Relaxed structures from a DFT study of interstitial Si in Sb2Te3 (R-3m)

They can include metastable forms and reference structures, such as a clean host or a free molecule. Learned potentials proposed many of the starting structures, and made any amorphous part.

A periodic cell (Sb20SiTe30, charge +4), relaxed in r2SCAN+rVV10:
51
Lattice="10.7161 -3.7122 0 -4.2864 2.4748 -10.3073 0 14.8487 0" pbc="T T T"
Te 4.339 2.373 -10.253
Te -0.073 2.472 -10.283
Te 2.165 6.135 -10.306
Te -2.09 6.17 -10.288
Te 0.029 9.918 -10.293
Si 3.163 0.573 -8.907
Sb 6.455 8.545 -8.403
Sb -2.134 8.701 -8.373
Sb 2.13 8.666 -8.39
Sb 4.359 12.084 -8.431
Sb -2.317 16.083 -8.36
Sb 6.604 1.255 -8.274
Sb -0.055 5.189 -8.273
Sb 0.024 12.285 -8.311
Sb 4.321 4.997 -8.112
Sb 1.295 1.894 -7.844
Te 4.364 -0.151 -6.803
Te 6.4 11.002 -6.681
Te 2.166 11.076 -6.661
Te -2.119 3.711 -6.576
Te 6.485 3.723 -6.565
Te 4.323 7.494 -6.602
Te -0.049 7.571 -6.615
Te -2.14 11.13 -6.64
Te -0.188 14.787 -6.515
Te 2.069 4.219 -6.141
Te 8.625 2.364 -3.754
Te 6.492 6.041 -3.798
Te 2.258 6.161 -3.779
Te 6.445 -1.243 -3.729
Te 0.038 2.431 -3.728
Te 4.354 2.427 -3.667
Te 0.036 9.865 -3.691
Te 4.298 9.876 -3.701
Te 8.604 9.853 -3.747
Te 2.17 13.581 -3.724
Sb 6.479 8.489 -2.175
Sb 8.569 -2.487 -2.141
Sb 8.636 4.84 -2.059
Sb 0.098 4.977 -2.132
Sb 2.103 1.216 -2.018
Sb 6.417 1.221 -1.968
Sb 4.411 4.871 -1.955
Sb 2.153 8.762 -1.984
Sb 0.018 12.362 -1.988
Sb 4.269 12.371 -2.044
Te 8.582 7.309 -0.068
Te 2.156 11.117 -0.05
Te 10.672 3.608 -0.015
Te 6.495 11.077 -0.018
Te 0.019 14.812 -0.025

A periodic cell (Sb20SiTe30, charge +4), relaxed in r2SCAN+rVV10:
51
Lattice="10.7161 -3.7122 0 -4.2864 2.4748 -10.3073 0 14.8487 0" pbc="T T T"
Te 0.006 2.441 -10.271
Te -4.277 2.493 -10.293
Te -2.124 6.225 -10.294
Te 6.418 6.237 -10.298
Te 2.121 13.549 -10.303
Te -2.272 13.656 -10.275
Si 2.133 11.117 -9.524
Sb 6.488 1.277 -8.368
Sb 4.334 4.852 -8.405
Sb -0.018 4.867 -8.323
Sb 2.167 8.215 -8.266
Sb -2.133 8.63 -8.262
Sb -2.158 16.187 -8.336
Sb 2.149 1.276 -8.199
Sb 6.336 8.66 -8.209
Sb -0.367 12.668 -8.232
Sb 4.549 12.6 -8.065
Te 2.099 11.109 -6.931
Te 2.138 3.719 -6.618
Te 6.45 3.717 -6.644
Te -2.167 3.764 -6.618
Te 4.257 7.289 -6.573
Te -0.039 7.357 -6.572
Te -2.254 11.182 -6.568
Te 4.344 0.16 -6.489
Te 6.475 11.199 -6.489
Te -0.08 14.98 -6.525
Te 6.445 6.104 -3.81
Te 8.625 9.931 -3.844
Te 4.192 9.954 -3.827
Te 6.439 -1.299 -3.694
Te 4.307 2.437 -3.713
Te 8.591 2.427 -3.69
Te 0.03 2.5 -3.661
Te 2.135 6.185 -3.66
Te 0.002 9.918 -3.722
Te 2.164 13.624 -3.702
Sb 6.387 8.671 -2.447
Sb 4.306 4.91 -2.08
Sb -0.032 12.46 -2.074
Sb 8.609 -2.44 -2.037
Sb 6.453 1.158 -2.028
Sb 8.569 4.863 -2.035
Sb 2.081 8.706 -2.05
Sb 4.19 12.384 -1.991
Sb 2.167 1.297 -1.947
Sb 0.007 4.971 -1.928
Te 8.553 -0.055 -0.019
Te 6.425 3.606 -0.026
Te 4.312 7.454 -0.015
Te 8.531 7.466 -0.026

A periodic cell (Sb38SiTe57), relaxed in r2SCAN+rVV10:
96
Lattice="-4.2864 9.8991 -10.3073 -15.0026 3.7122 0 -4.2864 12.3739 10.3073" pbc="T T T"
Sb -17.266 12.429 -8.433
Sb -12.837 12.397 -8.403
Sb -8.591 12.416 -8.324
Te -17.265 14.911 -6.793
Te -4.306 7.441 -6.68
Te -6.427 11.149 -6.684
Te -10.709 11.156 -6.673
Te -8.507 14.855 -6.689
Te -14.931 11.19 -6.605
Te -12.803 14.771 -6.548
Si -13.962 12.975 -4.947
Te -12.725 9.592 -3.771
Te -15.894 14.006 -3.779
Te -6.462 6.195 -3.691
Te -10.468 13.619 -3.724
Te -10.685 6.157 -3.634
Te -8.565 9.909 -3.64
Te -4.357 9.865 -3.56
Te -17.084 9.975 -3.63
Te -6.412 13.616 -3.609
Te -12.85 17.299 -3.623
Te -8.561 17.311 -3.631
Te -17.152 17.448 -3.584
Sb -12.802 12.246 -2.712
Sb -12.84 4.936 -1.978
Sb -8.54 4.937 -1.955
Sb -4.302 4.952 -2.006
Sb -15.056 8.68 -1.957
Sb -6.485 8.652 -1.999
Sb -19.293 16.117 -1.954
Sb -6.422 16.123 -1.96
Sb -12.842 19.836 -1.968
Sb -8.539 19.773 -1.985
Sb -17.135 19.884 -1.968
Sb -10.643 8.611 -1.923
Sb -8.519 12.35 -1.873
Sb -10.723 16.09 -1.9
Sb -14.989 16.221 -1.867
Sb -17.305 12.302 -1.741
Te -2.176 3.736 -0.104
Te -10.708 3.719 -0.004
Te -6.376 3.755 -0.033
Te -12.824 7.407 0.016
Te -8.567 7.388 0.042
Te -4.363 7.385 0.033
Te -14.956 11.149 -0.024
Te -10.738 11.139 -0.022
Te -6.392 11.119 0.04
Te -12.869 14.796 -0.049
Te -8.55 14.848 0.016
Te -17.136 14.854 0.039
Te -10.71 18.544 -0.021
Te -19.282 18.573 0.041
Te -15.005 18.584 -0.007
Te -8.58 22.245 -0.005
Te -21.428 22.275 -0.01
Te -17.149 22.315 0.027
Te -12.858 22.264 -0.016
Sb -17.089 9.927 1.846
Sb -12.884 17.207 1.846
Sb -15.06 6.195 1.861
Sb -10.758 6.22 1.911
Sb -8.684 9.932 1.866
Sb -10.753 13.59 1.944
Sb -6.404 6.267 2.049
Sb -12.899 9.89 1.976
Sb -4.308 9.87 2.039
Sb -15.042 13.585 1.965
Sb -6.47 13.56 1.97
Sb -17.161 17.245 1.951
Sb -8.601 17.315 1.962
Sb -19.317 20.894 1.969
Sb -10.805 21.022 2.014
Sb -15.007 21.051 2.004
Te -15.02 8.649 3.598
Te -10.722 8.663 3.62
Te -17.115 12.323 3.646
Te -12.853 12.375 3.648
Te -8.605 12.36 3.625
Te -14.981 16.061 3.624
Te -10.728 16.072 3.615
Te -17.149 19.736 3.613
Te -12.884 19.765 3.637
Te -6.423 8.687 3.675
Te -19.277 16.062 3.667
Te -6.429 16.069 3.655
Te -6.42 11.129 6.645
Te -17.129 14.835 6.645
Te -8.588 14.84 6.634
Te -14.994 11.17 6.664
Te -10.712 11.17 6.668
Te -12.843 14.856 6.668
Te -19.288 18.564 6.66
Sb -6.457 13.638 8.271
Sb -14.991 13.632 8.361
Sb -10.725 13.639 8.409

A periodic cell (Sb20SiTe30), relaxed in r2SCAN+rVV10:
51
Lattice="10.7161 -3.7122 0 -4.2864 2.4748 -10.3073 0 14.8487 0" pbc="T T T"
Te 4.242 2.547 -10.29
Te 4.324 9.914 -10.283
Sb -2.12 8.437 -8.61
Sb 2.115 1.246 -8.358
Sb 0.034 4.854 -8.382
Sb 4.258 4.926 -8.352
Sb 2.118 8.643 -8.444
Sb 0.13 12.42 -8.402
Sb 4.287 12.445 -8.414
Sb -2.158 16.123 -8.399
Sb 6.389 1.233 -8.331
Sb 6.311 8.785 -7.625
Te -0.036 7.318 -6.791
Te -2.172 3.738 -6.675
Te 6.43 3.771 -6.689
Te 2.2 11.23 -6.697
Te -0.073 14.867 -6.654
Te 4.224 0.077 -6.643
Te 2.072 3.731 -6.606
Te -1.41 10.544 -6.597
Te 4.036 7.484 -6.549
Te 6.284 11.447 -6.522
Si 7.514 8.083 -5.368
Te 4.275 2.436 -3.795
Te -0.003 2.456 -3.769
Te 6.477 6.256 -3.768
Te 2.145 13.492 -3.8
Te 6.44 -1.197 -3.679
Te 8.585 2.505 -3.708
Te 2.11 6.175 -3.721
Te 8.503 9.916 -3.71
Te 0.107 9.862 -3.582
Te 4.292 9.864 -3.633
Sb 2.112 1.118 -2.148
Sb 6.396 1.271 -2.052
Sb 4.194 4.891 -2.067
Sb 8.628 -2.318 -2.029
Sb -0.012 5.013 -2.011
Sb 4.224 12.323 -1.973
Sb 8.654 4.93 -1.942
Sb 2.187 8.664 -1.918
Sb 0.066 12.335 -1.927
Sb 6.464 8.653 -1.84
Te 2.133 3.573 -0.16
Te 4.242 -0.037 -0.061
Te 4.285 7.352 -0.079
Te -0.004 0.056 -0.038
Te 6.397 3.735 -0.034
Te 10.675 3.728 -0.034
Te 2.088 11.121 -0.028
Te 6.41 11.204 -0.017

A periodic cell (Sb20SiTe30, charge +4), relaxed in HSE06:
51
Lattice="10.7161 -3.7122 0 -4.2864 2.4748 -10.3073 0 14.8487 0" pbc="T T T"
Te 0.011 2.477 -10.3
Te 4.325 2.573 -10.277
Te -2.149 6.134 -10.291
Te 2.137 6.186 -10.289
Te 6.416 6.172 -10.285
Te -0.019 9.87 -10.292
Te 4.296 9.897 -10.304
Te 2.122 13.618 -10.234
Sb 2.328 1.433 -8.501
Sb -2.164 8.354 -8.466
Sb 6.346 8.63 -8.503
Sb 4.11 12.521 -8.531
Sb -2.152 16.201 -8.499
Sb 0.069 12.229 -8.368
Sb 6.452 1.173 -8.253
Sb 0.052 4.927 -8.316
Sb 2.116 8.61 -8.301
Sb 4.318 5.049 -8.208
Te 4.254 0.031 -6.696
Te -2.138 3.699 -6.675
Te -0.039 7.393 -6.653
Te 2.134 11.129 -6.693
Te 6.485 11.102 -6.659
Te -0.09 14.798 -6.664
Te 2.171 3.732 -6.632
Te 6.43 3.692 -6.631
Te 4.281 7.501 -6.621
Te -2.178 11.187 -6.618
Si -2.171 13.607 -5.892
Te 4.306 2.465 -3.679
Te 8.589 2.484 -3.665
Te 2.198 6.162 -3.7
Te 4.262 9.872 -3.674
Te 2.193 13.566 -3.686
Te 6.469 -1.151 -3.631
Te 0.006 2.521 -3.615
Te 6.43 6.145 -3.64
Te 0.009 9.837 -3.64
Te 8.568 9.935 -3.405
Sb 2.146 1.183 -2.075
Sb 0.068 5.057 -2.082
Sb 4.252 12.411 -2.066
Sb 6.436 1.335 -1.975
Sb 4.312 4.899 -1.973
Sb 6.226 8.539 -1.965
Sb 2.107 8.651 -2.007
Sb 8.552 -2.192 -1.908
Sb 8.567 4.942 -1.945
Sb 0.142 12.204 -1.842
Te 0.015 0.002 0.001
Te 2.179 11.118 -0.042

A periodic cell (Sb20SiTe30, charge +3, net moment 1 μB), relaxed in HSE06:
51
Lattice="10.7161 -3.7122 0 -4.2864 2.4748 -10.3073 0 14.8487 0" pbc="T T T"
Te -4.263 2.49 -10.288
Te 4.31 2.571 -10.28
Te 2.146 6.197 -10.303
Te 2.166 13.631 -10.236
Sb 2.286 1.396 -8.455
Sb 6.352 8.625 -8.528
Sb 4.127 12.524 -8.498
Sb -2.146 16.211 -8.489
Sb -2.179 8.404 -8.393
Sb 0.077 12.245 -8.366
Sb 6.448 1.189 -8.261
Sb 0.041 4.929 -8.343
Sb 2.12 8.629 -8.323
Sb 4.306 5.046 -8.22
Te 4.253 0.041 -6.672
Te -2.134 3.719 -6.664
Te -0.032 7.397 -6.662
Te 2.135 11.138 -6.683
Te 6.492 11.093 -6.679
Te -2.161 11.164 -6.685
Te -0.063 14.805 -6.664
Te 2.155 3.743 -6.638
Te 6.417 3.716 -6.611
Te 4.27 7.493 -6.629
Si -2.162 13.6 -5.847
Te 4.317 2.453 -3.702
Te 8.596 2.469 -3.672
Te 6.423 6.142 -3.657
Te 2.186 6.163 -3.708
Te 4.262 9.841 -3.672
Te 2.207 13.557 -3.672
Te 6.472 -1.177 -3.627
Te -0.004 2.493 -3.648
Te 0.02 9.876 -3.645
Te 8.562 9.932 -3.357
Sb 2.143 1.241 -2.058
Sb 0.067 5.011 -2.081
Sb 4.257 12.403 -2.069
Sb 6.428 1.324 -1.992
Sb 4.29 4.907 -1.973
Sb 8.576 4.944 -1.96
Sb 2.101 8.637 -2.001
Sb 8.539 -2.205 -1.87
Sb 6.212 8.519 -1.95
Sb 0.145 12.225 -1.836
Te 4.309 -0.006 0.001
Te 2.144 3.67 -0.005
Te 10.701 3.681 -0.006
Te 4.255 7.379 -0.01
Te 8.574 7.423 -0.01
Te 2.178 11.113 -0.037

A periodic cell (Sb20SiTe30, charge +2), relaxed in HSE06:
51
Lattice="10.7161 -3.7122 0 -4.2864 2.4748 -10.3073 0 14.8487 0" pbc="T T T"
Te 0.027 2.468 -10.262
Te 4.249 9.888 -10.26
Te 6.442 -1.208 -10.206
Te 4.331 2.438 -10.206
Te -2.136 6.151 -10.22
Te 2.185 6.155 -10.214
Te 2.14 13.545 -10.222
Sb -0.002 4.902 -8.395
Sb 2.176 1.172 -8.325
Sb 6.441 1.199 -8.281
Sb 6.434 8.658 -8.28
Sb 4.302 12.382 -8.319
Sb 4.252 4.795 -8.206
Sb -2.165 8.588 -8.182
Sb 2.177 8.594 -8.192
Sb 0.031 12.362 -8.232
Sb -2.125 16.118 -8.174
Te 2.136 3.62 -6.65
Te 4.286 -0.014 -6.616
Te -2.108 3.682 -6.598
Te -0.026 7.4 -6.576
Te 4.266 7.437 -6.611
Te -2.237 11.134 -6.603
Te 2.13 11.121 -6.601
Te 6.454 11.125 -6.624
Te 0.015 14.818 -6.602
Te 6.411 3.686 -6.538
Te 2.215 5.634 -3.749
Te 4.621 10.07 -3.728
Te -0.39 10.19 -3.722
Te 6.511 -1.205 -3.598
Te 0 2.382 -3.576
Te 4.369 2.363 -3.586
Te 8.626 2.432 -3.599
Te 6.379 6.148 -3.62
Sb 2.091 8.614 -3.642
Te 8.577 9.92 -3.564
Te 2.159 13.6 -3.565
Sb 0.008 4.852 -1.973
Sb 8.486 5.002 -1.955
Sb 4.365 12.449 -1.983
Sb 8.579 -2.483 -1.895
Sb 2.18 1.199 -1.875
Sb 6.488 1.239 -1.887
Sb 4.311 4.791 -1.927
Sb 6.466 8.664 -1.883
Sb -0.069 12.436 -1.877
Si 2.138 8.633 -1.001
Te 4.17 7.447 -0.067
Te 0.086 7.468 -0.062
Te 2.175 11.012 -0.06

A periodic cell (Sb20SiTe30), relaxed in HSE06:
51
Lattice="10.7161 -3.7122 0 -4.2864 2.4748 -10.3073 0 14.8487 0" pbc="T T T"
Te 6.416 6.231 -10.181
Te 2.198 6.37 -10.227
Te 0.029 9.953 -10.199
Te 4.321 10.003 -10.193
Te -2.1 13.531 -10.233
Te 2.15 13.57 -10.221
Sb 0.052 4.88 -8.471
Sb -2.11 16.107 -8.52
Sb 2.066 1.164 -8.422
Sb 6.423 1.218 -8.435
Sb 4.236 4.859 -8.374
Sb 6.464 8.501 -8.263
Sb 0.034 12.418 -8.321
Sb -2.088 8.602 -8.214
Sb 2.214 8.699 -8.202
Sb 4.178 12.485 -8.229
Te -2.07 3.738 -6.894
Te 4.134 0.181 -6.701
Te 6.399 3.619 -6.692
Te 2.057 3.684 -6.736
Te -0.034 14.949 -6.685
Te 4.275 7.33 -6.618
Te 0.017 7.398 -6.627
Te -2.159 11.107 -6.598
Te 2.138 11.221 -6.532
Te 6.406 11.453 -6.33
Te 6.551 0.024 -4.327
Si 6.446 12.447 -3.964
Te -0.053 2.439 -3.742
Te 4.246 9.612 -3.688
Te 8.749 9.6 -3.709
Te 2.214 13.542 -3.74
Te 2.107 6.194 -3.581
Te 6.482 6.178 -3.557
Te 0.082 9.861 -3.608
Te 4.206 2.683 -3.524
Te 8.557 2.699 -3.458
Sb 8.553 12.098 -2.366
Sb 4.357 12.127 -2.336
Sb 2.11 1.193 -1.922
Sb 6.424 1.52 -1.851
Sb -0.078 4.85 -1.941
Sb 4.226 5.037 -1.899
Sb 2.148 8.613 -1.874
Sb 0.139 12.314 -1.921
Sb 8.649 5.097 -1.804
Sb 6.475 8.521 -1.836
Te 4.183 -0.04 -0.106
Te 8.488 -0.001 -0.079
Te -0.012 14.83 -0.05
Te 2.099 3.749 -0.027

A periodic cell (Sb20SiTe30, charge +1, net moment 1 μB), relaxed in HSE06:
51
Lattice="10.7161 -3.7122 0 -4.2864 2.4748 -10.3073 0 14.8487 0" pbc="T T T"
Te 0.022 2.514 -10.29
Te -4.259 17.293 -10.29
Te -0.044 9.859 -10.231
Te 2.142 13.692 -10.184
Sb 6.481 8.613 -8.637
Sb 4.271 4.86 -8.367
Sb -2.194 8.542 -8.381
Sb 2.089 8.694 -8.365
Sb -2.079 16.123 -8.39
Sb 6.422 1.161 -8.304
Sb 0.01 4.983 -8.306
Sb 4.263 12.373 -8.342
Sb 0.053 12.463 -8.299
Sb 2.159 1.287 -8.212
Te 4.43 7.419 -6.752
Te 6.461 11.038 -6.781
Te -2.255 11.104 -6.757
Te -2.152 3.718 -6.654
Te 6.369 3.682 -6.685
Te -0.055 7.473 -6.666
Te 2.104 11.161 -6.662
Te 4.273 -0.003 -6.617
Te 2.118 3.803 -6.582
Te -0.003 14.897 -6.605
Si 6.445 8.648 -5.163
Te 0.028 2.384 -3.729
Te 4.296 2.467 -3.654
Te 8.588 2.475 -3.692
Te 2.148 6.142 -3.706
Te 6.492 -1.211 -3.625
Te 0.041 9.875 -3.65
Te 4.398 9.932 -3.553
Te 8.433 9.9 -3.559
Te 2.198 13.562 -3.646
Te 6.403 6.282 -3.526
Sb -0.015 4.903 -2.099
Sb 2.135 1.199 -2.008
Sb 6.437 1.31 -2.003
Sb 8.601 4.948 -1.968
Sb 2.097 8.582 -2.015
Sb 8.593 -2.38 -1.946
Sb 4.217 4.911 -1.92
Sb 0.051 12.343 -1.944
Sb 4.334 12.483 -1.935
Sb 6.378 8.711 -1.679
Te 0.002 7.342 -0.125
Te 2.189 11.177 -0.078
Te 8.574 -0.001 -0.004
Te 2.121 3.671 -0.017
Te 6.402 3.742 -0.021
Te 8.573 7.424 -0.003

A periodic cell (Sb20SiTe30, charge +1, net moment 1 μB), relaxed in HSE06:
51
Lattice="10.7161 -3.7122 0 -4.2864 2.4748 -10.3073 0 14.8487 0" pbc="T T T"
Te 4.257 9.888 -10.265
Sb 2.23 1.214 -8.459
Sb -0.01 4.878 -8.452
Sb 4.157 12.398 -8.458
Sb 6.456 1.109 -8.409
Sb 4.245 4.962 -8.409
Sb 2.092 8.622 -8.397
Sb 6.246 8.666 -8.435
Sb -2.221 8.518 -8.307
Sb -0.202 12.28 -8.057
Sb -2.418 15.916 -8.125
Te 2.202 3.757 -6.791
Te 4.33 0.055 -6.747
Te -2.184 3.648 -6.687
Te 6.4 3.662 -6.723
Te -0.05 7.329 -6.718
Te 4.207 7.436 -6.694
Te -2.239 10.892 -6.65
Te 2.047 11.145 -6.649
Te 6.123 11.193 -6.618
Si -1.166 14.206 -6.416
Te 0.899 0.596 -5.907
Te 8.738 9.936 -4.023
Te 6.383 -1.263 -3.671
Te 4.264 2.401 -3.706
Te 2.117 6.182 -3.667
Te 6.438 6.192 -3.694
Te 4.264 9.817 -3.726
Te 0.011 9.855 -3.693
Te 8.547 2.511 -3.647
Te -0.003 2.685 -3.612
Te 2.285 13.473 -3.627
Sb 8.554 -2.417 -2.05
Sb 2.175 1.245 -1.95
Sb 6.323 1.184 -1.98
Sb 4.232 4.942 -2.027
Sb -0.095 5.04 -1.976
Sb 8.537 4.954 -2.004
Sb 6.21 8.588 -2.015
Sb 2.069 8.656 -2.02
Sb 0.153 12.322 -2.02
Sb 4.285 12.295 -1.932
Te 4.23 -0.063 -0.074
Te 8.591 0.009 -0.073
Te 2.189 3.676 -0.121
Te 4.332 7.406 -0.149
Te 2.065 11.139 -0.094
Te 6.403 3.697 -0.018
Te 0.012 7.521 -0.007
Te 6.412 11.139 -0.033
Te 10.663 11.097 -0.024

A periodic cell (Sb20SiTe30, charge +4), relaxed in DD-RSH-CAM:
51
Lattice="10.7161 -3.7122 0 -4.2864 2.4748 -10.3073 0 14.8487 0" pbc="T T T"
Te 0.012 2.48 -10.301
Te 4.337 2.587 -10.278
Te -2.15 6.122 -10.294
Te 2.136 6.185 -10.287
Te 6.417 6.17 -10.286
Te -0.023 9.864 -10.291
Te 4.29 9.898 -10.305
Te 2.114 13.625 -10.239
Sb 2.32 1.423 -8.496
Sb -2.164 8.365 -8.461
Sb 6.349 8.632 -8.496
Sb 4.117 12.515 -8.524
Sb -2.155 16.196 -8.494
Sb 0.071 12.232 -8.365
Sb 0.049 4.929 -8.309
Sb 2.117 8.613 -8.296
Sb 6.447 1.179 -8.25
Sb 4.317 5.048 -8.201
Te 4.245 0.024 -6.662
Te 2.141 11.129 -6.66
Te -0.081 14.81 -6.65
Te -2.139 3.697 -6.647
Te 2.167 3.723 -6.6
Te 6.43 3.695 -6.598
Te -0.044 7.399 -6.622
Te 4.282 7.506 -6.587
Te 6.466 11.111 -6.645
Te -2.183 11.172 -6.602
Si -2.175 13.608 -5.886
Te 6.471 -1.149 -3.659
Te 4.31 2.461 -3.714
Te 8.59 2.485 -3.698
Te 6.435 6.147 -3.669
Te 2.205 6.16 -3.734
Te 0.005 9.836 -3.67
Te 4.266 9.874 -3.708
Te 2.189 13.561 -3.72
Te 0.006 2.521 -3.647
Te 8.572 9.935 -3.387
Sb 2.147 1.183 -2.085
Sb 0.07 5.054 -2.086
Sb 4.252 12.409 -2.072
Sb 6.438 1.332 -1.979
Sb 4.31 4.898 -1.981
Sb 8.567 4.94 -1.951
Sb 6.226 8.543 -1.966
Sb 2.111 8.648 -2.015
Sb 8.552 -2.192 -1.903
Sb 0.147 12.206 -1.847
Te 0.014 0.005 -0.003
Te 2.189 11.113 -0.039

A periodic cell (Sb20SiTe30, charge +3, net moment 1 μB), relaxed in DD-RSH-CAM:
51
Lattice="10.7161 -3.7122 0 -4.2864 2.4748 -10.3073 0 14.8487 0" pbc="T T T"
Te -4.267 2.494 -10.291
Te 4.323 2.595 -10.272
Te 2.146 6.196 -10.296
Te 2.149 13.634 -10.247
Sb 2.275 1.379 -8.451
Sb 6.366 8.624 -8.508
Sb 4.142 12.507 -8.483
Sb -2.146 16.194 -8.473
Sb -2.183 8.41 -8.393
Sb 0.073 12.257 -8.368
Sb 6.445 1.201 -8.258
Sb 0.043 4.936 -8.332
Sb 2.121 8.626 -8.311
Sb 4.303 5.046 -8.209
Te -2.17 11.134 -6.677
Te 2.141 11.139 -6.658
Te 6.456 11.113 -6.666
Te 4.249 0.032 -6.647
Te -2.133 3.718 -6.647
Te 2.151 3.731 -6.605
Te 6.411 3.711 -6.57
Te -0.039 7.404 -6.624
Te 4.277 7.508 -6.594
Te -0.047 14.831 -6.646
Si -2.168 13.598 -5.864
Te 6.47 -1.17 -3.652
Te 4.323 2.444 -3.741
Te -0.01 2.487 -3.685
Te 8.604 2.467 -3.71
Te 6.426 6.143 -3.686
Te 2.196 6.164 -3.743
Te 4.268 9.845 -3.714
Te 0.014 9.873 -3.668
Te 2.195 13.557 -3.708
Te 8.576 9.944 -3.35
Sb 2.141 1.234 -2.074
Sb 0.072 5.002 -2.079
Sb 4.256 12.395 -2.069
Sb 6.435 1.324 -1.992
Sb 4.288 4.9 -1.985
Sb 8.571 4.938 -1.971
Sb 6.226 8.536 -1.952
Sb 2.107 8.637 -2.011
Sb 8.539 -2.204 -1.86
Sb 0.148 12.235 -1.844
Te 4.308 -0.001 0
Te 2.146 3.657 -0.009
Te 10.705 3.68 -0.005
Te 4.246 7.375 -0.003
Te 8.567 7.422 -0.007
Te 2.194 11.107 -0.032

A periodic cell (Sb20SiTe30, charge +2), relaxed in DD-RSH-CAM:
51
Lattice="10.7161 -3.7122 0 -4.2864 2.4748 -10.3073 0 14.8487 0" pbc="T T T"
Te 0.025 2.463 -10.263
Te 4.25 9.886 -10.258
Te 6.444 -1.209 -10.205
Te 4.33 2.438 -10.21
Te -2.137 6.154 -10.221
Te 2.188 6.157 -10.214
Te 2.14 13.546 -10.223
Sb -0.001 4.902 -8.385
Sb 2.172 1.169 -8.322
Sb 6.443 1.202 -8.272
Sb 6.426 8.66 -8.283
Sb 4.301 12.381 -8.313
Sb 4.253 4.799 -8.198
Sb -2.167 8.591 -8.179
Sb 2.179 8.594 -8.186
Sb 0.027 12.361 -8.229
Sb -2.12 16.124 -8.17
Te 4.286 -0.013 -6.587
Te 2.125 3.613 -6.625
Te -2.108 3.697 -6.564
Te 4.272 7.43 -6.58
Te -2.25 11.141 -6.587
Te 2.129 11.123 -6.572
Te 6.455 11.13 -6.602
Te 0.014 14.816 -6.572
Te 6.408 3.684 -6.507
Te -0.028 7.395 -6.548
Te 2.221 5.624 -3.776
Te 6.378 6.15 -3.651
Sb 2.087 8.61 -3.663
Te 4.63 10.065 -3.745
Te -0.391 10.194 -3.733
Te 6.515 -1.204 -3.631
Te 0.002 2.38 -3.608
Te 4.37 2.361 -3.617
Te 8.628 2.43 -3.631
Te 8.58 9.92 -3.592
Te 2.158 13.6 -3.595
Sb 0.009 4.854 -1.974
Sb 8.486 4.997 -1.958
Sb 4.366 12.447 -1.986
Sb 8.579 -2.482 -1.899
Sb 2.179 1.201 -1.882
Sb 6.488 1.237 -1.892
Sb 4.316 4.791 -1.928
Sb 6.47 8.66 -1.885
Sb -0.065 12.44 -1.875
Si 2.137 8.633 -1.01
Te 4.177 7.443 -0.065
Te 0.076 7.464 -0.058
Te 2.176 11.022 -0.057

A periodic cell (Sb20SiTe30), relaxed in DD-RSH-CAM:
51
Lattice="10.7161 -3.7122 0 -4.2864 2.4748 -10.3073 0 14.8487 0" pbc="T T T"
Te 2.142 13.578 -10.252
Te 6.421 6.205 -10.191
Te 2.192 6.372 -10.213
Te 0.024 9.951 -10.188
Te 4.323 9.998 -10.193
Te -2.103 13.522 -10.248
Sb 0.049 4.893 -8.457
Sb -2.115 16.086 -8.518
Sb 2.056 1.173 -8.433
Sb 6.421 1.213 -8.427
Sb 4.248 4.865 -8.359
Sb 6.454 8.542 -8.253
Sb 0.031 12.42 -8.296
Sb -2.095 8.609 -8.214
Sb 2.214 8.714 -8.185
Sb 4.187 12.475 -8.238
Te -2.075 3.701 -6.884
Te 4.13 0.17 -6.694
Te 6.392 3.613 -6.668
Te 2.062 3.673 -6.713
Te -0.049 14.951 -6.658
Te 4.282 7.333 -6.59
Te 0.018 7.399 -6.594
Te -2.161 11.124 -6.569
Te 2.133 11.223 -6.492
Te 6.403 11.422 -6.354
Te 6.542 0.025 -4.321
Si 6.457 12.434 -3.952
Te -0.038 2.438 -3.764
Te 2.206 13.552 -3.77
Te 4.254 9.607 -3.727
Te 8.739 9.595 -3.739
Te 2.115 6.191 -3.614
Te 6.491 6.173 -3.588
Te 0.086 9.855 -3.644
Te 4.213 2.682 -3.539
Te 8.549 2.693 -3.467
Sb 4.353 12.14 -2.314
Sb 8.569 12.101 -2.338
Sb -0.068 4.874 -1.951
Sb 2.109 1.208 -1.945
Sb 4.236 5.045 -1.891
Sb 2.145 8.61 -1.884
Sb 6.471 8.553 -1.87
Sb 0.137 12.313 -1.932
Sb 6.409 1.52 -1.819
Sb 8.661 5.104 -1.812
Te 4.195 -0.046 -0.12
Te 8.49 -0.018 -0.077
Te -0.014 14.833 -0.055
Te 2.106 3.748 -0.013

A periodic cell (Sb20SiTe30, charge +1, net moment 1 μB), relaxed in DD-RSH-CAM:
51
Lattice="10.7161 -3.7122 0 -4.2864 2.4748 -10.3073 0 14.8487 0" pbc="T T T"
Te 0.024 2.521 -10.288
Te -4.261 17.294 -10.289
Te -0.049 9.861 -10.23
Te 2.143 13.697 -10.184
Sb 6.481 8.612 -8.637
Sb 4.265 4.858 -8.363
Sb -2.193 8.54 -8.379
Sb 2.09 8.694 -8.358
Sb -2.078 16.124 -8.384
Sb 6.42 1.163 -8.297
Sb 0.009 4.986 -8.295
Sb 4.258 12.376 -8.337
Sb 0.05 12.464 -8.295
Sb 2.16 1.29 -8.204
Te 6.46 11.042 -6.766
Te 6.368 3.687 -6.655
Te 4.426 7.417 -6.735
Te -2.255 11.096 -6.741
Te 4.273 -0.003 -6.581
Te -2.153 3.717 -6.619
Te -0.054 7.478 -6.631
Te 2.101 11.162 -6.629
Te -0.006 14.899 -6.569
Te 2.113 3.802 -6.541
Si 6.445 8.648 -5.162
Te 0.033 2.385 -3.77
Te 6.493 -1.215 -3.655
Te 4.297 2.469 -3.689
Te 8.588 2.475 -3.729
Te 2.151 6.14 -3.742
Te 0.043 9.874 -3.683
Te 2.196 13.557 -3.681
Te 4.398 9.941 -3.571
Te 8.436 9.903 -3.576
Te 6.403 6.277 -3.54
Sb -0.015 4.9 -2.107
Sb 8.599 -2.38 -1.95
Sb 2.136 1.196 -2.018
Sb 6.438 1.309 -2.01
Sb 8.606 4.944 -1.973
Sb 2.1 8.581 -2.02
Sb 0.05 12.342 -1.952
Sb 4.217 4.91 -1.926
Sb 4.334 12.486 -1.936
Sb 6.378 8.712 -1.678
Te 0.002 7.337 -0.125
Te 2.194 11.175 -0.079
Te 8.574 -0.001 -0.004
Te 2.119 3.664 -0.02
Te 6.404 3.742 -0.022
Te 8.573 7.424 -0.002
